Relaxed structures: Pb3Ti2SnO9

One point defect at a time was put into Pb3Ti2SnO9: O vacancy (next to 2 Ti); Pb vacancy (site 1 of 2); Sn-on-Pb antisite (site 2 of 2). The perfect cell has 30 atoms. Its lattice was held, and the atoms relaxed.

Pb3Ti2SnO9 (Cmm2), relaxed in PBE (VASP):
{"group": "Cmm2", "cell": {"a": 5.476, "b": 16.429, "c": 4.858}, "sites": [["O", "2b", 0, 0.5, 0.9911], ["O", "4c", 0.25, 0.25, 0.5118], ["O", "4e", 0, 0.1665, 0.0444], ["O", "8f", 0.2446, 0.0857, 0.522], ["Pb", "2a", 0, 0, 0.8489], ["Pb", "4e", 0, 0.3354, 0.8436], ["Sn", "2b", 0, 0.5, 0.3982], ["Ti", "4e", 0, 0.1694, 0.4019]]}

A neutral O vacancy (next to 2 Ti) in Pb3Ti2SnO9 (Cmm2), 30-atom cell, relaxed in PBE (VASP):
{"group": "C2", "cell": {"a": 10.952, "b": 9.717, "c": 8.659, "beta": 108.43}, "sites": [["O", "2b", 0, 0.2519, 0.5], ["O", "4c", 0.0666, 0.98, 0.3397], ["O", "4c", 0.0795, 0.7391, 0.8159], ["O", "4c", 0.0805, 0.2357, 0.8313], ["O", "4c", 0.083, 0.4733, 0.3162], ["O", "4c", 0.1615, 0.753, 0.1592], ["O", "4c", 0.1634, 0.2271, 0.1737], ["O", "4c", 0.2422, 0.7533, 0.5003], ["O", "4c", 0.2464, 0.5017, 0.0278], ["Pb", "2a", 0, 0.0721, 0], ["Pb", "2a", 0, 0.5705, 0], ["Pb", "4c", 0.1462, 0.5846, 0.6414], ["Pb", "4c", 0.1636, 0.0705, 0.6758], ["Sn", "4c", 0.2477, 0.2989, 0.0089], ["Ti", "4c", 0.085, 0.2953, 0.3374], ["Ti", "4c", 0.0898, 0.8035, 0.3244]]}

A neutral Pb vacancy (site 1 of 2) in Pb3Ti2SnO9 (Cmm2), 30-atom cell, relaxed in PBE (VASP):
{"group": "C2", "cell": {"a": 10.952, "b": 9.717, "c": 8.659, "beta": 108.43}, "sites": [["O", "2b", 0, 0.2362, 0.5], ["O", "2b", 0, 0.7485, 0.5], ["O", "4c", 0.0712, 0.9773, 0.2907], ["O", "4c", 0.0801, 0.2399, 0.8312], ["O", "4c", 0.0805, 0.7344, 0.8244], ["O", "4c", 0.0882, 0.477, 0.3596], ["O", "4c", 0.1599, 0.2463, 0.1601], ["O", "4c", 0.1752, 0.7342, 0.1859], ["O", "4c", 0.1945, 0.0016, 0.993], ["O", "4c", 0.2485, 0.7435, 0.5073], ["Pb", "2a", 0, 0.099, 0], ["Pb", "4c", 0.1622, 0.5799, 0.6639], ["Pb", "4c", 0.1688, 0.076, 0.6726], ["Sn", "4c", 0.239, 0.7984, 0.0026], ["Ti", "4c", 0.0773, 0.797, 0.3225], ["Ti", "4c", 0.0892, 0.3001, 0.3462]]}

A neutral Sn-on-Pb antisite (site 2 of 2) in Pb3Ti2SnO9 (Cmm2), 30-atom cell, relaxed in PBE (VASP):
30
Lattice="5.4759 0 4.8585 -5.4759 0 4.8585 2.7379 -8.2145 0" pbc="T T T"
Ti 2.734 -5.452 1.971
Ti -0.011 -2.773 1.953
O 1.382 -6.788 2.547
O 4.08 -6.8 2.498
O -1.343 -4.127 2.454
O 4.062 -4.071 2.53
O -1.328 -1.386 2.481
O 1.393 -4.081 2.577
O 1.381 -1.439 2.594
Sn 2.744 -2.748 3.91
Pb -0.005 -5.482 4.104
Pb 5.478 -5.534 4.141
Pb -2.744 -2.686 4.098
Pb 2.732 -8.213 4.151
O 5.446 -8.025 4.803
O -2.712 -0.087 4.839
O 2.774 -5.588 5.062
O -2.774 -5.453 5.094
O -0.122 -2.727 5.073
O 5.601 -2.732 5.089
Sn 5.466 -8.203 6.769
Ti 2.742 -5.443 6.791
Ti 0.011 -2.796 6.799
Sn -2.728 -0.002 6.816
O 1.36 -4.12 7.26
O 1.414 -6.82 7.398
O 4.077 -6.809 7.443
O 1.317 -1.389 7.359
O -1.366 -1.437 7.469
Pb 0.007 -0.005 8.996
